Relaxed structures: SrZn2Sn2

In SrZn2Sn2, every Zn atom was replaced by Ag, Cd or Hg. Each began in the structure of SrZn2Sn2, and the atoms and the lattice relaxed within its symmetry.

SrZn2Sn2 (P21/m), relaxed in r2SCAN (our DFT code):
{"group": "P2_1/m", "cell": {"a": 4.678, "b": 4.594, "c": 11.316, "beta": 90.96}, "sites": [["Sn", "2e", 0.2546, 0.25, 0.4982], ["Sn", "2e", 0.2882, 0.75, 0.8703], ["Sr", "2e", 0.234, 0.75, 0.2453], ["Zn", "2e", 0.2118, 0.25, 0.0012], ["Zn", "2e", 0.2484, 0.75, 0.6382]]}

SrZn2Sn2 (P21/m), relaxed in PBEsol (our DFT code):
{"group": "P2_1/m", "cell": {"a": 4.634, "b": 4.577, "c": 11.177, "beta": 90.97}, "sites": [["Sn", "2e", 0.2544, 0.25, 0.4989], ["Sn", "2e", 0.2918, 0.75, 0.8712], ["Sr", "2e", 0.2333, 0.75, 0.2448], ["Zn", "2e", 0.2074, 0.25, 0.0008], ["Zn", "2e", 0.2485, 0.75, 0.6383]]}

SrZn2Sn2 (P21/m), relaxed in r2SCAN+SOC (our DFT code):
{"group": "P2_1/m", "cell": {"a": 4.678, "b": 4.598, "c": 11.299, "beta": 90.92}, "sites": [["Sn", "2e", 0.2545, 0.25, 0.4983], ["Sn", "2e", 0.2867, 0.75, 0.8703], ["Sr", "2e", 0.2347, 0.75, 0.245], ["Zn", "2e", 0.2133, 0.25, 0.0011], ["Zn", "2e", 0.2483, 0.75, 0.638]]}

SrZn2Sn2 (P21/m), relaxed in OFR2 (VASP):
{"group": "P2_1/m", "cell": {"a": 4.64, "b": 4.538, "c": 11.212, "beta": 91.04}, "sites": [["Sn", "2e", 0.2542, 0.25, 0.4979], ["Sn", "2e", 0.2943, 0.75, 0.8708], ["Sr", "2e", 0.2311, 0.75, 0.2458], ["Zn", "2e", 0.2048, 0.25, 0.0019], ["Zn", "2e", 0.2491, 0.75, 0.6387]]}

SrZn2Sn2 (P21/m), relaxed in HSE06 (our DFT code):
{"group": "P2_1/m", "cell": {"a": 4.695, "b": 4.601, "c": 11.439, "beta": 90.98}, "sites": [["Sn", "2e", 0.2549, 0.25, 0.4982], ["Sn", "2e", 0.288, 0.75, 0.8694], ["Sr", "2e", 0.2348, 0.75, 0.2465], ["Zn", "2e", 0.2142, 0.25, 0.0015], ["Zn", "2e", 0.248, 0.75, 0.6388]]}

SrZn2Sn2 (P21/m), relaxed in LDA (SIESTA):
{"group": "P2_1/m", "cell": {"a": 4.584, "b": 4.464, "c": 11.037, "beta": 91.06}, "sites": [["Sn", "2e", 0.2539, 0.25, 0.4974], ["Sn", "2e", 0.3049, 0.75, 0.8713], ["Sr", "2e", 0.2299, 0.75, 0.2455], ["Zn", "2e", 0.1903, 0.25, 0.0015], ["Zn", "2e", 0.2488, 0.75, 0.6394]]}

SrAg2Sn2 (Pmmn), relaxed in r2SCAN (our DFT code):
{"group": "Pmmn", "origin": 2, "cell": {"a": 4.653, "b": 4.672, "c": 11.735}, "sites": [["Ag", "2a", 0.25, 0.25, 0.6387], ["Ag", "2b", 0.25, 0.75, 0.9995], ["Sn", "2a", 0.25, 0.25, 0.8693], ["Sn", "2b", 0.25, 0.75, 0.5008], ["Sr", "2a", 0.25, 0.25, 0.2429]]}

SrAg2Sn2 (started in Pmmn), relaxed in PBEsol (our DFT code):
{"group": "P4/nmm", "origin": 2, "cell": {"a": 4.619, "c": 11.596}, "sites": [["Ag", "2a", 0.25, 0.75, 0], ["Ag", "2c", 0.25, 0.25, 0.6387], ["Sn", "2b", 0.25, 0.75, 0.5], ["Sn", "2c", 0.25, 0.25, 0.8695], ["Sr", "2c", 0.25, 0.25, 0.2429]]}

SrAg2Sn2 (Pmmn), relaxed in r2SCAN+SOC (our DFT code):
{"group": "Pmmn", "origin": 2, "cell": {"a": 4.654, "b": 4.665, "c": 11.733}, "sites": [["Ag", "2a", 0.25, 0.25, 0.6388], ["Ag", "2b", 0.25, 0.75, 0.9997], ["Sn", "2a", 0.25, 0.25, 0.8693], ["Sn", "2b", 0.25, 0.75, 0.5004], ["Sr", "2a", 0.25, 0.25, 0.2429]]}

SrCd2Sn2 (P21/m), relaxed in PBEsol (our DFT code):
{"group": "P2_1/m", "cell": {"a": 4.818, "b": 4.722, "c": 12.037, "beta": 90.92}, "sites": [["Cd", "2e", 0.2112, 0.25, 0.0011], ["Cd", "2e", 0.2362, 0.75, 0.6388], ["Sn", "2e", 0.2632, 0.25, 0.4982], ["Sn", "2e", 0.293, 0.75, 0.8654], ["Sr", "2e", 0.2414, 0.75, 0.2486]]}

SrCd2Sn2 (P21/m), relaxed in r2SCAN+SOC (our DFT code):
{"group": "P2_1/m", "cell": {"a": 4.868, "b": 4.775, "c": 12.139, "beta": 91.24}, "sites": [["Cd", "2e", 0.2157, 0.25, 0.0008], ["Cd", "2e", 0.2236, 0.75, 0.638], ["Sn", "2e", 0.2737, 0.25, 0.4985], ["Sn", "2e", 0.2861, 0.75, 0.8646], ["Sr", "2e", 0.2495, 0.75, 0.2488]]}

SrCd2Sn2 (P21/m), relaxed in HSE06 (our DFT code):
{"group": "P2_1/m", "cell": {"a": 4.875, "b": 4.78, "c": 12.212, "beta": 91.21}, "sites": [["Cd", "2e", 0.22, 0.25, 0.0011], ["Cd", "2e", 0.2264, 0.75, 0.6384], ["Sn", "2e", 0.2718, 0.25, 0.4984], ["Sn", "2e", 0.2829, 0.75, 0.8644], ["Sr", "2e", 0.2505, 0.75, 0.2482]]}

SrCd2Sn2 (P21/m), relaxed in LDA (SIESTA):
{"group": "P2_1/m", "cell": {"a": 4.751, "b": 4.651, "c": 11.846, "beta": 90.81}, "sites": [["Cd", "2e", 0.2056, 0.25, 0.0004], ["Cd", "2e", 0.2298, 0.75, 0.6394], ["Sn", "2e", 0.2659, 0.25, 0.4981], ["Sn", "2e", 0.2989, 0.75, 0.8657], ["Sr", "2e", 0.2419, 0.75, 0.2457]]}

SrHg2Sn2 (P21/m), relaxed in PBEsol (our DFT code):
{"group": "P2_1/m", "cell": {"a": 4.807, "b": 4.846, "c": 11.913, "beta": 91.18}, "sites": [["Hg", "2e", 0.1833, 0.75, 0.6425], ["Hg", "2e", 0.2062, 0.25, 0.994], ["Sn", "2e", 0.2917, 0.25, 0.5061], ["Sn", "2e", 0.2995, 0.75, 0.8693], ["Sr", "2e", 0.2446, 0.75, 0.2388]]}

SrHg2Sn2 (P21/m), relaxed in r2SCAN+SOC (our DFT code):
{"group": "P2_1/m", "cell": {"a": 4.836, "b": 4.908, "c": 11.902, "beta": 91.31}, "sites": [["Hg", "2e", 0.1523, 0.75, 0.6431], ["Hg", "2e", 0.2071, 0.25, 0.9928], ["Sn", "2e", 0.2969, 0.75, 0.8691], ["Sn", "2e", 0.3046, 0.25, 0.5109], ["Sr", "2e", 0.2497, 0.75, 0.2352]]}

SrHg2Sn2 (P21/m), relaxed in OFR2 (VASP):
{"group": "P2_1/m", "cell": {"a": 4.803, "b": 4.873, "c": 11.887, "beta": 91.22}, "sites": [["Hg", "2e", 0.1434, 0.75, 0.6431], ["Hg", "2e", 0.2075, 0.25, 0.9925], ["Sn", "2e", 0.2975, 0.75, 0.8679], ["Sn", "2e", 0.3088, 0.25, 0.5127], ["Sr", "2e", 0.2527, 0.75, 0.2353]]}

SrHg2Sn2 (P21/m), relaxed in HSE06 (our DFT code):
{"group": "P2_1/m", "cell": {"a": 4.88, "b": 4.851, "c": 12.094, "beta": 91.79}, "sites": [["Hg", "2e", 0.1852, 0.75, 0.6425], ["Hg", "2e", 0.2106, 0.25, 0.9968], ["Sn", "2e", 0.293, 0.75, 0.8687], ["Sn", "2e", 0.2931, 0.25, 0.5042], ["Sr", "2e", 0.2495, 0.75, 0.2393]]}

SrHg2Sn2 (P21/m), relaxed in LDA (SIESTA):
{"group": "P2_1/m", "cell": {"a": 4.684, "b": 4.807, "c": 11.528, "beta": 90.39}, "sites": [["Hg", "2e", 0.1485, 0.75, 0.646], ["Hg", "2e", 0.1889, 0.25, 0.9879], ["Sn", "2e", 0.2999, 0.25, 0.5129], ["Sn", "2e", 0.3199, 0.75, 0.8703], ["Sr", "2e", 0.2564, 0.75, 0.238]]}

SrCd2Sn2 (P21/m), held on the lattice of SrZn2Sn2, relaxed in r2SCAN (our DFT code):
{"group": "P2_1/m", "cell": {"a": 4.677, "b": 4.594, "c": 11.314, "beta": 90.95}, "sites": [["Cd", "2e", 0.2009, 0.25, 0.9995], ["Cd", "2e", 0.2138, 0.75, 0.6385], ["Sn", "2e", 0.2777, 0.25, 0.4991], ["Sn", "2e", 0.3036, 0.75, 0.8661], ["Sr", "2e", 0.2467, 0.75, 0.2492]]}

SrCd2Sn2 (P21/m), held on the lattice of SrZn2Sn2, relaxed in PBEsol (our DFT code):
{"group": "P2_1/m", "cell": {"a": 4.633, "b": 4.577, "c": 11.178, "beta": 90.97}, "sites": [["Cd", "2e", 0.1944, 0.25, 0.9984], ["Cd", "2e", 0.2174, 0.75, 0.639], ["Sn", "2e", 0.2743, 0.25, 0.4996], ["Sn", "2e", 0.3112, 0.75, 0.8673], ["Sr", "2e", 0.2447, 0.75, 0.2497]]}

SrCd2Sn2 (P21/m), held on the lattice of SrZn2Sn2, relaxed in r2SCAN+SOC (our DFT code):
{"group": "P2_1/m", "cell": {"a": 4.678, "b": 4.598, "c": 11.299, "beta": 90.92}, "sites": [["Cd", "2e", 0.2006, 0.25, 0.9994], ["Cd", "2e", 0.2138, 0.75, 0.6383], ["Sn", "2e", 0.2776, 0.25, 0.4992], ["Sn", "2e", 0.3039, 0.75, 0.8661], ["Sr", "2e", 0.2466, 0.75, 0.2494]]}

SrCd2Sn2 (P21/m), held on the lattice of SrZn2Sn2, relaxed in HSE06 (our DFT code):
{"group": "P2_1/m", "cell": {"a": 4.695, "b": 4.601, "c": 11.439, "beta": 90.98}, "sites": [["Cd", "2e", 0.2065, 0.25, 0.0004], ["Cd", "2e", 0.2177, 0.75, 0.6388], ["Sn", "2e", 0.2753, 0.25, 0.4985], ["Sn", "2e", 0.298, 0.75, 0.8656], ["Sr", "2e", 0.248, 0.75, 0.2489]]}

SrCd2Sn2 (P21/m), held on the lattice of SrZn2Sn2, relaxed in LDA (SIESTA):
{"group": "P2_1/m", "cell": {"a": 4.584, "b": 4.464, "c": 11.037, "beta": 91.06}, "sites": [["Cd", "2e", 0.1894, 0.25, 0.9991], ["Cd", "2e", 0.21, 0.75, 0.6399], ["Sn", "2e", 0.2786, 0.25, 0.4987], ["Sn", "2e", 0.317, 0.75, 0.8671], ["Sr", "2e", 0.2432, 0.75, 0.2491]]}
